Relaxed structures from a DFT study of As on Si's site in Si3N4 (P31c)

They can include metastable forms and reference structures, such as a clean host or a free molecule. Learned potentials proposed many of the starting structures, and made any amorphous part.

A periodic cell (AsN96Si71, atomic moments summing to 0.8 μB), relaxed in r2SCAN:
168
Lattice="0 13.4278 0 11.6288 6.7139 0 -3.8763 6.7139 -11.2395" pbc="T T T"
Si 7.551 19.655 -11.238
N -2.712 8.866 -11.023
N 1.253 11.316 -11.022
N 5.304 13.405 -11.043
N -2.437 13.464 -11.006
N 1.212 15.561 -11.028
N -2.623 18.02 -11.032
N 5.115 18.058 -11.038
N 1.427 20.115 -11.025
N 5.08 22.276 -11.028
N 2.723 9.335 -9.707
N -1.676 11.119 -9.707
N 2.853 13.126 -9.715
N -1.154 16.051 -9.723
N 2.193 17.822 -9.717
N -1.024 19.834 -9.711
N 6.729 19.837 -9.709
N 6.065 24.541 -9.718
Si 1.322 12.309 -9.599
Si -1.623 12.859 -9.598
Si 6.126 12.852 -9.61
N 0.007 13.431 -9.594
N 7.763 13.415 -9.602
Si 0.317 15.132 -9.602
Si 8.086 15.111 -9.551
Si -2.553 19.011 -9.609
Si 5.197 19.02 -9.592
Si 2.249 19.557 -9.6
N 3.878 20.141 -9.595
Si 4.191 21.842 -9.601
N 6.648 16.031 -9.486
N 0.015 8.949 -8.751
N 7.75 22.376 -8.757
N 3.879 15.665 -8.725
Si -2.306 16.314 -8.454
Si -0.217 7.262 -8.433
Si 1.58 9.606 -8.433
Si -1.33 9.985 -8.432
Si 3.66 13.974 -8.431
Si 2.526 16.701 -8.431
Si 7.535 20.692 -8.432
Si 6.401 23.414 -8.44
Si 5.435 16.318 -8.346
N -2.577 8.804 -8.201
N 1.209 11.292 -8.215
N -2.455 13.445 -8.216
N 5.302 13.443 -8.215
N 1.246 15.544 -8.216
N -2.667 18 -8.225
N 5.077 18.013 -8.201
N 1.426 20.158 -8.214
N 5.124 22.253 -8.218
N -1.016 7.009 -6.897
N 2.186 9.026 -6.901
N -1.159 10.805 -6.903
N 6.59 10.804 -6.907
N 2.846 13.725 -6.903
N -1.687 15.738 -6.93
N 2.713 17.525 -6.9
N 6.722 20.443 -6.908
Si 2.245 7.293 -6.788
Si 0.312 11.726 -6.791
Si 8.061 11.725 -6.807
N -0.001 13.427 -6.788
N 7.751 13.427 -6.794
Si -1.631 14.005 -6.797
Si 6.115 13.997 -6.779
Si 1.318 14.547 -6.794
Si 9.083 14.535 -6.78
N 6.008 15.724 -6.819
Si 4.182 18.445 -6.781
N 3.875 20.145 -6.782
Si 5.193 21.263 -6.791
N 0.01 17.903 -5.954
N 3.871 11.185 -5.942
N 7.741 17.883 -5.932
Si -1.346 16.875 -5.671
Si -0.214 6.156 -5.623
Si 2.521 10.154 -5.627
Si 5.443 10.535 -5.63
Si 3.649 12.87 -5.622
Si 6.385 16.861 -5.589
Si 1.575 17.245 -5.622
Si 9.32 17.234 -5.633
Si 7.522 19.575 -5.635
N 1.424 6.691 -5.401
N 5.079 8.847 -5.408
N 1.244 11.315 -5.407
N 9.002 11.316 -5.429
N 5.293 13.386 -5.4
N 8.956 15.549 -5.403
N 1.214 15.557 -5.408
N 5.105 18.02 -5.395
N 9.167 20.103 -5.424
N -1.175 16.034 -4.168
N -1.024 6.397 -4.09
N 2.712 9.329 -4.1
N 6.052 11.107 -4.095
N 2.843 13.119 -4.088
N 6.596 16.047 -4.064
N 2.179 17.824 -4.086
N 9.955 17.8 -4.113
N 6.703 19.818 -4.113
Si 2.242 6.13 -3.976
N 3.868 6.709 -3.975
Si 4.181 8.409 -3.986
Si 1.309 12.306 -3.983
Si 9.069 12.299 -3.998
Si 6.117 12.838 -3.978
N -0.018 13.421 -3.98
N 7.749 13.419 -3.982
Si 0.295 15.126 -3.995
Si 8.062 15.122 -3.977
Si 5.179 19.012 -3.98
Si 9.986 19.529 -4.008
N 7.7 8.917 -3.226
N 0.003 8.945 -3.135
N 3.873 15.661 -3.124
Si 9.265 9.573 -2.942
Si 7.511 7.234 -2.84
Si -0.22 7.262 -2.816
Si 1.572 9.601 -2.824
Si 6.385 9.967 -2.835
Si 3.648 13.976 -2.81
Si 5.445 16.313 -2.8
Si 2.519 16.691 -2.815
Si 10.28 16.69 -2.823
N 1.423 6.733 -2.59
N 5.099 8.825 -2.595
N 1.208 11.287 -2.603
N 8.948 11.264 -2.628
N 5.293 13.443 -2.593
N 1.227 15.54 -2.601
N 8.998 15.537 -2.599
N 5.087 18.002 -2.593
N 9.12 20.048 -2.628
N 9.858 8.896 -1.506
N 2.74 4.074 -1.28
N 6.723 7.022 -1.29
N 2.196 9.034 -1.295
N 6.6 10.782 -1.297
N 2.839 13.742 -1.273
N 10.602 13.754 -1.281
N 6.059 15.736 -1.27
N 10.471 17.51 -1.288
Si 4.2 5.009 -1.17
N 3.878 6.708 -1.165
Si 9.973 7.216 -1.243
Si 2.256 7.303 -1.174
Si 5.191 7.835 -1.175
Si 0.318 11.711 -1.175
Si 8.062 11.716 -1.203
N -0.007 13.406 -1.18
N 7.752 13.42 -1.181
Si 6.121 14.002 -1.172
Si 1.294 14.548 -1.172
Si 9.064 14.551 -1.175
N 0.089 4.577 -0.37
N 3.884 11.192 -0.325
N 7.752 17.902 -0.318
Si 1.604 3.832 -0.002
Si 7.532 6.165 -0.011
As 10.341 10.076 -0.04
Si 2.536 10.154 -0.016
Si 5.455 10.534 -0.012
Si 3.657 12.878 -0.005
Si 6.404 16.866 0
Si 9.324 17.249 -0.009

A periodic cell (AsN48Si35, charge -3), relaxed in r2SCAN:
84
Lattice="3.8763 -6.7139 5.6197 -7.7525 0 5.6197 -3.8763 -6.7139 -5.6197" pbc="T T T"
N -3.69 -6.917 -4.053
Si -5.443 -6.946 -3.956
Si -3.496 -5.227 -3.942
N -2.595 -8.922 -2.584
N -2.588 -4.605 -2.612
N -6.464 -6.852 -2.498
N -4.992 -9.338 -1.294
Si -3.571 -8.341 -1.254
N -3.926 -6.636 -1.272
N -8.82 -6.38 -1.262
N -1.046 -6.396 -1.275
N -5.648 -4.315 -1.265
N -1.148 -2.66 -1.281
Si -5.552 -6.05 -1.244
Si -2.58 -5.56 -1.171
Si -7.937 -7.252 -0.051
Si -6.142 -9.603 -0.024
Si -0.296 -7.262 0.047
Si -5.262 -3.229 -0.027
Si -2.295 -2.827 0.037
N -2.737 -8.44 0.184
N -6.32 -6.679 0.205
N -2.675 -4.541 0.213
As -1.688 -9.974 0.345
N -5.568 -9.007 1.52
N -8.705 -7.106 1.52
N -5.037 -4.036 1.506
N -1.673 -2.237 1.531
Si -10.2 -7.996 1.608
Si -5.523 -7.259 1.623
N -1.091 -6.928 1.562
Si -3.572 -4.945 1.644
Si -2.62 -7.736 1.703
N -3.937 -6.608 1.706
N -1.248 -11.832 1.962
N -3.853 -11.173 2.472
N -7.744 -4.511 2.469
N 0.019 -4.489 2.498
Si -2.202 -10.512 2.651
Si -4.125 -12.863 2.824
Si -5.2 -10.154 2.801
Si -7.982 -6.199 2.81
Si -0.224 -6.17 2.83
Si 1.645 -3.903 2.756
Si -6.186 -3.832 2.757
Si -9.085 -3.458 2.793
Si -1.326 -3.398 2.762
N -6.459 -11.336 2.995
N -2.782 -8.788 3.05
N 1.315 -6.923 3.01
N -6.352 -6.724 3.036
N -2.626 -4.56 3.029
N -6.553 -2.159 2.998
N 2.555 -4.705 3.848
Si 2.272 -6.235 4.321
N -5.539 -4.418 4.259
Si -6.512 -12.312 4.442
N -5.115 -9.335 4.358
N -1.051 -6.39 4.354
Si -5.533 -6.143 4.446
Si -3.633 -8.41 4.473
N -3.906 -6.691 4.491
Si -2.575 -5.569 4.456
Si -7.417 -1.763 4.453
N -3.818 -2.22 5.218
N -0.015 -8.928 5.309
N -7.832 -8.948 5.48
Si -5.143 -3.287 5.502
Si -6.273 -9.646 5.644
Si -0.212 -7.239 5.622
N -2.668 -8.797 5.842
N -6.373 -6.734 5.828
N 1.425 -6.731 5.76
N -2.674 -4.567 5.843
N -6.436 -2.204 5.771
N -6.586 -11.332 5.86
N -5.025 -4.065 7.006
N -5.522 -9.071 7.12
N -1.058 -6.995 7.144
Si -5.549 -7.34 7.239
Si -2.586 -7.812 7.257
N -3.924 -6.715 7.271
Si -3.618 -4.999 7.3
N -3.852 -6.823 10.061

A periodic cell (AsN48Si35, charge -3), relaxed in r2SCAN:
84
Lattice="3.8763 -6.7139 5.6197 -7.7525 0 5.6197 -3.8763 -6.7139 -5.6197" pbc="T T T"
N -3.855 -6.724 -3.994
N -2.68 -8.857 -2.65
N -6.328 -6.683 -2.594
N -2.6 -4.625 -2.555
N -8.713 -6.391 -1.279
N -1.057 -6.443 -1.29
N -1.134 -2.657 -1.258
N -4.938 -9.345 -1.211
Si -3.474 -8.363 -1.159
N -3.923 -6.662 -1.228
Si -5.521 -6.096 -1.171
N -5.64 -4.362 -1.196
Si -2.565 -5.607 -1.143
As -1.405 -10.634 -0.128
Si -6.148 -9.638 0.027
Si -0.564 -7.559 0.012
Si -7.923 -7.253 -0.02
Si -5.244 -3.232 0.029
Si -2.291 -2.89 0.022
N -2.429 -8.272 0.151
N -6.306 -6.701 0.238
N -2.661 -4.577 0.254
N -5.551 -9.005 1.548
N -8.742 -7.063 1.514
N -5.031 -4.048 1.541
Si -10.292 -7.843 1.59
N -1.014 -7 1.643
N -1.666 -2.318 1.563
Si -1.613 -0.564 1.641
Si 0.33 -11.726 1.656
Si -2.568 -7.717 1.704
Si -5.508 -7.266 1.668
Si -3.563 -4.96 1.698
N -1.038 -10.728 1.796
N -3.92 -6.626 1.75
N -3.82 -11.153 2.482
N -7.765 -4.508 2.477
N 0.017 -4.503 2.544
Si 1.594 -3.81 2.591
Si -4.087 -12.837 2.796
Si -5.193 -10.154 2.814
Si -7.995 -6.196 2.829
Si -6.214 -3.84 2.769
Si -9.108 -3.47 2.817
Si -2.278 -10.463 2.871
Si -0.18 -6.205 2.885
Si -1.305 -3.44 2.869
N -6.392 -11.351 3.041
N -2.73 -8.794 3.045
N -6.362 -6.718 3.044
N -6.558 -2.151 2.988
N 1.364 -6.896 3.136
N -2.636 -4.547 3.092
N -5.593 -4.415 4.272
N -5.029 -9.344 4.36
N -1.055 -6.381 4.401
Si 2.396 -6.074 4.442
Si -7.429 -1.711 4.418
Si -6.373 -12.312 4.491
Si -3.602 -8.376 4.479
N -3.928 -6.684 4.511
Si -5.599 -6.174 4.516
Si -2.597 -5.552 4.547
N -3.79 -2.192 5.17
N -7.795 -9.189 5.271
N 0.005 -8.948 5.336
Si -5.17 -3.195 5.419
Si -6.186 -9.661 5.635
Si -0.203 -7.247 5.633
N -2.637 -8.779 5.846
N -6.458 -6.889 5.826
N 1.444 -6.751 5.828
N -6.455 -2.076 5.754
N -6.362 -11.365 5.927
N -2.703 -4.566 5.93
N -5.069 -3.943 6.883
N -5.562 -9.076 7.163
N -1.032 -7.005 7.166
Si -2.607 -7.772 7.264
Si -5.606 -7.345 7.283
N -3.966 -6.711 7.289
Si -3.821 -4.953 7.531
N -5.043 -4.766 8.991
N -3.772 -6.76 10.078

A periodic cell (AsN48Si35, charge +1), relaxed in HSE06:
84
Lattice="3.8763 -6.7139 5.6197 -7.7525 0 5.6197 -3.8763 -6.7139 -5.6197" pbc="T T T"
N -3.875 -6.722 -3.97
N -2.659 -8.858 -2.588
N -6.329 -6.676 -2.595
N -2.621 -4.6 -2.592
N -1.697 -11.141 -1.307
N -5.039 -9.335 -1.282
N -8.781 -6.401 -1.272
N -1.033 -6.405 -1.276
N -5.562 -4.398 -1.271
N -1.162 -2.612 -1.273
Si -3.587 -8.405 -1.197
N -3.878 -6.71 -1.165
Si -5.512 -6.133 -1.163
Si -2.562 -5.585 -1.163
As -1.343 -9.996 -0.006
Si -6.183 -9.598 0.002
Si -7.976 -7.264 0.003
Si -0.22 -7.216 0.007
Si -5.221 -3.27 0.008
Si -2.307 -2.885 0.004
N -2.649 -8.811 0.217
N -6.331 -6.739 0.217
N -2.674 -4.573 0.218
N -5.559 -9.027 1.532
N -8.786 -7.011 1.534
N -1.027 -7.025 1.537
N -5.039 -4.095 1.533
N -1.689 -2.314 1.536
N -1.153 -10.822 1.563
Si -10.305 -7.841 1.639
Si -5.512 -7.293 1.642
N -3.88 -6.711 1.644
Si -3.568 -5.006 1.643
Si -1.634 -0.583 1.648
Si 0.345 -11.752 1.653
Si -2.565 -7.815 1.669
N -3.881 -11.187 2.499
N -7.753 -4.474 2.504
N -0.012 -4.479 2.494
Si -4.102 -12.876 2.813
Si -2.329 -10.539 2.846
Si -5.232 -10.152 2.808
Si -7.975 -6.158 2.809
Si -0.228 -6.162 2.821
Si -6.18 -3.826 2.811
Si 1.552 -3.829 2.766
Si -9.092 -3.436 2.821
Si -1.363 -3.443 2.808
N -6.512 -11.309 3.027
N -2.669 -8.85 3.029
N -6.333 -6.691 3.027
N 1.42 -6.686 3.021
N -2.631 -4.607 3.026
N -6.549 -2.14 3.028
N -5.028 -9.335 4.344
N -1.03 -6.408 4.346
N -5.561 -4.401 4.34
Si -6.436 -12.309 4.442
Si 2.248 -6.186 4.449
Si -5.503 -6.132 4.445
Si -3.558 -8.41 4.46
N -3.876 -6.714 4.457
Si -2.562 -5.589 4.456
Si -7.432 -1.711 4.456
N -7.727 -8.925 5.297
N 0.001 -8.948 5.314
N -3.876 -2.234 5.313
Si -6.142 -9.607 5.628
Si -0.229 -7.266 5.626
Si -5.219 -3.275 5.612
N -6.585 -11.277 5.824
N -2.623 -8.823 5.839
N -6.326 -6.741 5.833
N 1.422 -6.735 5.84
N -2.672 -4.571 5.837
N -6.501 -2.12 5.841
N -5.039 -4.102 7.143
N -5.562 -9.028 7.156
N -1.029 -7.015 7.157
Si -2.557 -7.837 7.267
Si -5.501 -7.291 7.26
N -3.875 -6.715 7.269
Si -3.562 -5.014 7.258
N -3.872 -6.721 10.08

A periodic cell (AsN48Si35, net moment 1 μB), relaxed in HSE06:
84
Lattice="3.8763 -6.7139 5.6197 -7.7525 0 5.6197 -3.8763 -6.7139 -5.6197" pbc="T T T"
N -3.867 -6.723 -3.972
N -2.682 -8.877 -2.617
N -6.333 -6.683 -2.581
N -2.579 -4.614 -2.577
N -5.029 -9.347 -1.288
N -8.794 -6.393 -1.263
N -1.021 -6.393 -1.269
N -1.157 -2.619 -1.269
Si -3.566 -8.418 -1.194
N -3.874 -6.711 -1.169
Si -5.508 -6.133 -1.15
Si -2.552 -5.589 -1.151
N -5.612 -4.403 -1.194
As -1.29 -10.057 -0.027
Si -6.173 -9.596 -0.002
Si -7.976 -7.259 0.003
Si -0.208 -7.212 0.011
Si -5.227 -3.261 0.034
Si -2.31 -2.882 0.005
N -2.638 -8.804 0.205
N -6.329 -6.749 0.227
N -2.679 -4.57 0.225
N -5.562 -9.028 1.536
N -8.779 -7.018 1.538
N -1.044 -7.027 1.527
N -1.695 -2.302 1.534
Si -10.306 -7.841 1.636
Si -2.568 -7.839 1.648
N -5.026 -4.083 1.552
Si -1.631 -0.566 1.646
Si 0.33 -11.741 1.697
Si -5.509 -7.295 1.653
N -3.882 -6.713 1.653
Si -3.566 -5.011 1.651
N -1.111 -10.825 1.75
N -0.047 -4.499 2.414
N -3.875 -11.184 2.519
N -7.738 -4.475 2.496
Si 1.52 -3.851 2.699
Si -4.102 -12.867 2.826
Si -5.226 -10.154 2.814
Si -7.974 -6.156 2.815
Si -0.239 -6.179 2.804
Si -6.177 -3.817 2.807
Si -9.078 -3.438 2.817
Si -1.362 -3.446 2.794
Si -2.319 -10.536 2.897
N -6.517 -11.303 3.031
N -2.676 -8.841 3.042
N 1.368 -6.798 3.012
N -6.331 -6.688 3.037
N -2.638 -4.599 3.035
N -6.55 -2.133 3.027
N 2.115 -4.525 4.136
N -5.014 -9.34 4.346
N -1.031 -6.399 4.345
N -5.555 -4.391 4.324
Si 2.218 -6.206 4.396
Si -6.46 -12.299 4.455
Si -3.558 -8.401 4.465
N -3.877 -6.704 4.466
Si -5.502 -6.12 4.454
Si -2.561 -5.582 4.46
Si -7.435 -1.704 4.455
N -7.668 -8.861 5.266
N -0.005 -8.944 5.321
N -3.862 -2.223 5.291
Si -6.147 -9.597 5.623
Si -0.227 -7.257 5.627
Si -5.207 -3.26 5.582
N -6.602 -11.27 5.841
N -2.621 -8.803 5.849
N 1.423 -6.731 5.834
N -2.668 -4.566 5.842
N -6.488 -2.108 5.826
N -6.321 -6.687 5.855
N -5.53 -9.038 7.145
N -5.041 -4.086 7.092
N -1.029 -7.003 7.162
Si -2.561 -7.818 7.273
Si -5.507 -7.303 7.253
N -3.884 -6.702 7.279
Si -3.576 -4.999 7.261
N -3.886 -6.726 10.074

A periodic cell (AsN48Si35, charge -1), relaxed in HSE06:
84
Lattice="3.8763 -6.7139 5.6197 -7.7525 0 5.6197 -3.8763 -6.7139 -5.6197" pbc="T T T"
N -3.87 -6.701 -3.99
N -2.688 -8.848 -2.612
N -6.329 -6.696 -2.58
N -2.669 -4.558 -2.624
N -1.673 -11.211 -1.334
N -5.026 -9.319 -1.289
N -8.787 -6.422 -1.256
N -1.032 -6.357 -1.288
N -1.152 -2.625 -1.294
Si -3.554 -8.372 -1.188
N -3.867 -6.681 -1.183
Si -5.499 -6.14 -1.152
Si -2.552 -5.553 -1.197
N -5.55 -4.404 -1.191
Si -6.162 -9.595 0.005
Si -7.967 -7.27 0.013
Si -0.197 -7.309 -0.05
Si -5.202 -3.258 0.05
Si -2.288 -2.881 -0.005
As -2.599 -10.715 0.225
N -2.712 -8.822 0.217
N -6.314 -6.759 0.224
N -2.675 -4.561 0.209
N -5.556 -9.035 1.549
N -8.767 -7.021 1.539
N -1.026 -7.015 1.502
N -1.669 -2.309 1.528
Si 0.258 -11.685 1.596
N -1.294 -10.899 1.603
Si -2.526 -7.858 1.628
Si -10.306 -7.824 1.636
Si -3.541 -5.02 1.644
N -5.013 -4.09 1.56
Si -1.615 -0.573 1.645
Si -5.484 -7.295 1.658
N -3.854 -6.718 1.654
N -7.753 -4.466 2.488
N 0.023 -4.48 2.494
N -3.87 -11.178 2.619
Si -4.099 -12.873 2.846
Si -7.968 -6.153 2.817
Si -0.214 -6.178 2.775
Si -6.179 -3.83 2.814
Si 1.6 -3.818 2.812
Si -9.115 -3.425 2.765
Si -1.319 -3.44 2.802
Si -2.297 -10.531 2.944
Si -5.231 -10.14 2.855
N -6.483 -11.333 3.024
N 1.405 -6.774 2.999
N -6.308 -6.65 3.02
N -2.601 -4.597 3.021
N -6.527 -2.139 3.02
N -2.64 -8.838 3.055
N -1.01 -6.405 4.332
N -5.545 -4.38 4.34
N -5.008 -9.332 4.361
Si 2.268 -6.22 4.373
Si -2.542 -5.587 4.446
Si -7.42 -1.723 4.443
Si -6.445 -12.295 4.47
Si -3.562 -8.406 4.467
N -3.864 -6.7 4.461
Si -5.5 -6.115 4.467
N -7.692 -8.857 5.141
N 0.014 -8.94 5.33
N -3.858 -2.236 5.314
Si -6.286 -9.558 5.571
Si -0.217 -7.254 5.619
Si -5.207 -3.269 5.623
N -6.558 -11.281 5.833
N -2.6 -8.804 5.848
N 1.447 -6.749 5.816
N -2.653 -4.57 5.831
N -6.486 -2.111 5.832
N -6.326 -6.625 5.863
N -5.552 -9.024 7.11
Si -5.51 -7.301 7.215
N -1.014 -6.992 7.158
N -5.008 -4.077 7.156
Si -2.551 -7.819 7.27
N -3.871 -6.706 7.265
Si -3.546 -5.008 7.262
N -3.855 -6.746 10.055

A periodic cell (AsN48Si35, charge -2, net moment 1 μB), relaxed in HSE06:
84
Lattice="3.8763 -6.7139 5.6197 -7.7525 0 5.6197 -3.8763 -6.7139 -5.6197" pbc="T T T"
N -3.855 -6.711 -3.998
N -2.69 -8.848 -2.619
N -6.335 -6.7 -2.583
N -2.596 -4.595 -2.611
N -1.644 -11.219 -1.337
N -5.114 -9.231 -1.33
N -8.785 -6.425 -1.263
N -1.013 -6.367 -1.273
N -1.142 -2.628 -1.293
Si -3.573 -8.387 -1.194
N -3.869 -6.675 -1.194
Si -5.498 -6.129 -1.162
Si -2.539 -5.57 -1.187
N -5.602 -4.402 -1.173
As -2.854 -10.67 0.03
Si -6.179 -9.578 -0.005
Si -7.966 -7.262 0.012
Si -0.19 -7.324 -0.039
Si -5.217 -3.267 0.043
Si -2.288 -2.879 -0.009
N -2.745 -8.788 0.221
N -6.312 -6.762 0.222
N -2.664 -4.562 0.212
N -5.563 -9.035 1.545
N -8.76 -7.022 1.541
N -1.017 -7.016 1.511
N -1.674 -2.301 1.519
Si 0.268 -11.68 1.629
Si -2.52 -7.863 1.636
Si -10.304 -7.825 1.635
Si -3.536 -5.021 1.642
N -5 -4.081 1.564
Si -1.608 -0.555 1.642
N -1.186 -10.896 1.697
Si -5.479 -7.294 1.655
N -3.852 -6.713 1.663
N -7.726 -4.469 2.488
N 0.006 -4.473 2.501
N -3.868 -11.179 2.608
Si -4.094 -12.864 2.838
Si -7.966 -6.154 2.824
Si -0.205 -6.176 2.781
Si -6.162 -3.828 2.816
Si 1.59 -3.824 2.842
Si -9.092 -3.436 2.768
Si -1.337 -3.423 2.802
Si -2.263 -10.541 2.89
Si -5.218 -10.145 2.853
N -6.481 -11.332 3.023
N 1.409 -6.782 3.009
N -6.304 -6.655 3.023
N -2.606 -4.598 3.024
N -6.518 -2.139 3.024
N -2.648 -8.841 3.053
N -1.013 -6.409 4.334
N -5.541 -4.387 4.343
N -5.008 -9.335 4.363
Si 2.28 -6.207 4.387
Si -2.542 -5.585 4.45
Si -7.414 -1.724 4.448
Si -6.442 -12.291 4.476
Si -3.56 -8.415 4.462
N -3.859 -6.703 4.467
Si -5.496 -6.125 4.472
N -7.675 -8.859 5.133
N 0.006 -8.951 5.323
N -3.878 -2.232 5.324
Si -6.283 -9.577 5.579
Si -0.21 -7.263 5.615
Si -5.213 -3.276 5.631
N -6.526 -11.296 5.85
N 1.449 -6.767 5.807
N -2.661 -4.561 5.831
N -6.489 -2.122 5.837
N -2.602 -8.799 5.851
N -6.32 -6.628 5.872
N -5.54 -9.031 7.116
Si -5.507 -7.307 7.226
N -1.012 -6.996 7.153
N -5.022 -4.076 7.16
Si -2.549 -7.816 7.272
N -3.869 -6.703 7.27
Si -3.555 -5 7.268
N -3.844 -6.752 10.056

A periodic cell (AsN48Si35, charge -3), relaxed in HSE06:
84
Lattice="3.8763 -6.7139 5.6197 -7.7525 0 5.6197 -3.8763 -6.7139 -5.6197" pbc="T T T"
N -3.859 -6.709 -4.021
N -2.66 -8.8 -2.655
N -6.332 -6.701 -2.594
N -2.564 -4.627 -2.614
N -5.202 -9.178 -1.361
N -1.572 -11.243 -1.346
N -8.781 -6.426 -1.27
N -1 -6.367 -1.265
N -1.141 -2.636 -1.295
Si -3.546 -8.5 -1.191
N -3.861 -6.717 -1.202
Si -5.476 -6.148 -1.173
Si -2.548 -5.604 -1.189
N -5.619 -4.416 -1.167
As -2.952 -10.583 -0.179
Si -6.198 -9.565 -0.013
Si -7.96 -7.254 0.008
Si -0.195 -7.326 -0.027
Si -5.226 -3.278 0.035
Si -2.295 -2.888 -0.015
N -6.307 -6.764 0.218
N -2.672 -4.574 0.206
N -2.717 -8.738 0.264
N -5.569 -9.036 1.544
N -8.757 -6.994 1.527
N -1.01 -7.002 1.528
N -1.681 -2.312 1.51
Si 0.271 -11.681 1.633
Si -10.3 -7.803 1.608
Si -3.54 -5.021 1.641
N -4.999 -4.077 1.566
Si -1.605 -0.562 1.636
N -1.14 -10.888 1.736
Si -2.514 -7.849 1.67
Si -5.479 -7.296 1.652
N -3.858 -6.705 1.684
N -7.713 -4.467 2.49
N -0.002 -4.463 2.503
N -3.866 -11.177 2.614
Si -4.085 -12.858 2.834
Si -5.213 -10.148 2.848
Si -0.199 -6.158 2.79
Si -7.967 -6.15 2.826
Si -6.153 -3.828 2.823
Si -9.087 -3.449 2.772
Si -1.355 -3.418 2.81
Si -2.251 -10.546 2.867
Si 1.568 -3.784 2.914
N -6.478 -11.333 3.022
N 1.407 -6.784 3.022
N -6.304 -6.657 3.024
N -2.617 -4.602 3.026
N -6.514 -2.14 3.02
N -2.645 -8.841 3.073
N -1.014 -6.404 4.341
N -5.008 -9.336 4.363
Si 2.293 -6.209 4.402
N -5.544 -4.387 4.355
Si -7.414 -1.729 4.441
Si -6.44 -12.293 4.476
Si -3.56 -8.42 4.469
N -3.863 -6.707 4.477
Si -5.5 -6.127 4.476
Si -2.548 -5.584 4.455
N -7.662 -8.856 5.139
N -0.002 -8.959 5.316
N -3.903 -2.229 5.343
Si -6.277 -9.583 5.585
Si -0.206 -7.268 5.615
Si -5.228 -3.28 5.66
N 1.454 -6.798 5.799
N -2.68 -4.554 5.831
N -6.497 -2.118 5.827
N -6.506 -11.299 5.851
N -2.607 -8.804 5.859
N -6.318 -6.632 5.879
N -5.537 -9.035 7.124
Si -5.509 -7.306 7.238
N -1.008 -6.997 7.153
N -5.04 -4.077 7.184
Si -2.546 -7.813 7.272
N -3.869 -6.703 7.275
Si -3.574 -4.99 7.277
N -3.833 -6.763 10.049

A periodic cell (AsN48Si35, charge +1), relaxed in DD-RSH-CAM:
84
Lattice="3.8763 -6.7139 5.6197 -7.7525 0 5.6197 -3.8763 -6.7139 -5.6197" pbc="T T T"
N -3.875 -6.721 -3.975
N -2.669 -8.859 -2.596
N -6.325 -6.667 -2.602
N -2.616 -4.607 -2.599
N -1.694 -11.136 -1.3
N -5.041 -9.335 -1.278
N -8.779 -6.404 -1.27
N -1.031 -6.408 -1.271
N -5.561 -4.396 -1.269
N -1.165 -2.612 -1.27
Si -3.588 -8.405 -1.2
N -3.878 -6.711 -1.17
Si -5.51 -6.131 -1.167
Si -2.561 -5.587 -1.166
As -1.342 -9.993 0
Si -6.186 -9.598 0.007
Si -7.975 -7.266 0.008
Si -0.219 -7.22 0.012
Si -5.22 -3.268 0.012
Si -2.309 -2.885 0.008
N -2.642 -8.806 0.21
N -6.328 -6.748 0.21
N -2.683 -4.572 0.211
N -5.558 -9.029 1.535
N -8.784 -7.009 1.537
N -1.026 -7.023 1.54
N -5.041 -4.095 1.537
N -1.688 -2.316 1.539
Si 0.342 -11.751 1.649
N -1.156 -10.82 1.563
Si -10.305 -7.839 1.634
Si -5.511 -7.295 1.639
N -3.88 -6.711 1.64
Si -3.57 -5.007 1.639
Si -1.633 -0.585 1.644
Si -2.565 -7.813 1.665
N -3.88 -11.187 2.512
N -7.752 -4.474 2.518
N -0.011 -4.478 2.509
Si -4.101 -12.874 2.817
Si -2.331 -10.539 2.849
Si -5.23 -10.154 2.813
Si -7.973 -6.156 2.814
Si -0.226 -6.16 2.825
Si -6.182 -3.826 2.815
Si 1.551 -3.828 2.773
Si -9.092 -3.438 2.824
Si -1.361 -3.445 2.812
N -6.506 -11.317 3.02
N -2.678 -8.851 3.022
N -6.33 -6.682 3.02
N 1.424 -6.677 3.015
N -2.624 -4.614 3.019
N -6.558 -2.142 3.021
N -5.031 -9.336 4.348
N -1.029 -6.41 4.349
N -5.56 -4.399 4.343
Si -6.436 -12.311 4.438
Si 2.249 -6.182 4.445
Si -5.502 -6.13 4.442
Si -3.56 -8.41 4.456
N -3.876 -6.714 4.452
Si -2.561 -5.59 4.452
Si -7.434 -1.71 4.452
N -7.729 -8.928 5.311
N 0 -8.949 5.327
N -3.876 -2.235 5.327
Si -6.146 -9.607 5.632
Si -0.227 -7.268 5.63
Si -5.218 -3.274 5.616
N -6.593 -11.277 5.817
N -2.617 -8.816 5.832
N -6.324 -6.75 5.827
N 1.425 -6.744 5.833
N -2.682 -4.57 5.83
N -6.495 -2.112 5.833
N -5.042 -4.101 7.147
N -5.561 -9.031 7.159
N -1.028 -7.013 7.16
Si -2.556 -7.835 7.263
Si -5.5 -7.293 7.256
N -3.875 -6.715 7.264
Si -3.565 -5.015 7.254
N -3.873 -6.721 10.075
